Relaxed structures: Hg8S5Se3

A uniaxial stress strained Hg8S5Se3 along [0001]. Positive strain is tensile. The atoms and the rest of the lattice relaxed, so that the only stress is the imposed one.

Hg8S5Se3 (P3m1), -0.8% uniaxial strain along [0001], relaxed in PBEsol (VASP):
{"group": "P3m1", "cell": {"a": 4.239, "c": 27.472}, "sites": [["Hg", "1a", 0, 0, 0.2534], ["Hg", "1a", 0, 0, 0.6265], ["Hg", "1a", 0, 0, 0.8687], ["Hg", "1b", "1/3", "2/3", 0.0007], ["Hg", "1b", "1/3", "2/3", 0.506], ["Hg", "1c", "2/3", "1/3", 0.1213], ["Hg", "1c", "2/3", "1/3", 0.3741], ["Hg", "1c", "2/3", "1/3", 0.7476], ["S", "1a", 0, 0, 0.3459], ["S", "1a", 0, 0, 0.7196], ["S", "1b", "1/3", "2/3", 0.0932], ["S", "1b", "1/3", "2/3", 0.5984], ["S", "1c", "2/3", "1/3", 0.8409], ["Se", "1a", 0, 0, 0.9656], ["Se", "1c", "2/3", "1/3", 0.218], ["Se", "1c", "2/3", "1/3", 0.4707]]}

Hg8S5Se3 (P3m1), +0.8% uniaxial strain along [0001], relaxed in PBEsol (VASP):
{"group": "P3m1", "cell": {"a": 4.218, "c": 27.915}, "sites": [["Hg", "1a", 0, 0, 0.254], ["Hg", "1a", 0, 0, 0.6271], ["Hg", "1a", 0, 0, 0.8695], ["Hg", "1b", "1/3", "2/3", 0.0014], ["Hg", "1b", "1/3", "2/3", 0.5066], ["Hg", "1c", "2/3", "1/3", 0.122], ["Hg", "1c", "2/3", "1/3", 0.3748], ["Hg", "1c", "2/3", "1/3", 0.7483], ["S", "1a", 0, 0, 0.3452], ["S", "1a", 0, 0, 0.7188], ["S", "1b", "1/3", "2/3", 0.0925], ["S", "1b", "1/3", "2/3", 0.5976], ["S", "1c", "2/3", "1/3", 0.8402], ["Se", "1a", 0, 0, 0.965], ["Se", "1c", "2/3", "1/3", 0.2174], ["Se", "1c", "2/3", "1/3", 0.4701]]}

Hg8S5Se3 (P3m1), +1.6% uniaxial strain along [0001], relaxed in PBEsol (VASP):
{"group": "P3m1", "cell": {"a": 4.207, "c": 28.136}, "sites": [["Hg", "1a", 0, 0, 0.2543], ["Hg", "1a", 0, 0, 0.6274], ["Hg", "1a", 0, 0, 0.8698], ["Hg", "1b", "1/3", "2/3", 0.0017], ["Hg", "1b", "1/3", "2/3", 0.5068], ["Hg", "1c", "2/3", "1/3", 0.1224], ["Hg", "1c", "2/3", "1/3", 0.3751], ["Hg", "1c", "2/3", "1/3", 0.7486], ["S", "1a", 0, 0, 0.3448], ["S", "1a", 0, 0, 0.7185], ["S", "1b", "1/3", "2/3", 0.0921], ["S", "1b", "1/3", "2/3", 0.5972], ["S", "1c", "2/3", "1/3", 0.8399], ["Se", "1a", 0, 0, 0.9647], ["Se", "1c", "2/3", "1/3", 0.2172], ["Se", "1c", "2/3", "1/3", 0.4698]]}

Hg8S5Se3 (P3m1), +1.6% uniaxial strain along [0001], other dimensions held, relaxed in PBEsol (VASP):
{"group": "P3m1", "cell": {"a": 4.229, "c": 28.136}, "sites": [["Hg", "1a", 0, 0, 0.2541], ["Hg", "1a", 0, 0, 0.6273], ["Hg", "1a", 0, 0, 0.8697], ["Hg", "1b", "1/3", "2/3", 0.0015], ["Hg", "1b", "1/3", "2/3", 0.5066], ["Hg", "1c", "2/3", "1/3", 0.1222], ["Hg", "1c", "2/3", "1/3", 0.375], ["Hg", "1c", "2/3", "1/3", 0.7485], ["S", "1a", 0, 0, 0.345], ["S", "1a", 0, 0, 0.7187], ["S", "1b", "1/3", "2/3", 0.0923], ["S", "1b", "1/3", "2/3", 0.5973], ["S", "1c", "2/3", "1/3", 0.8401], ["Se", "1a", 0, 0, 0.9649], ["Se", "1c", "2/3", "1/3", 0.2174], ["Se", "1c", "2/3", "1/3", 0.47]]}
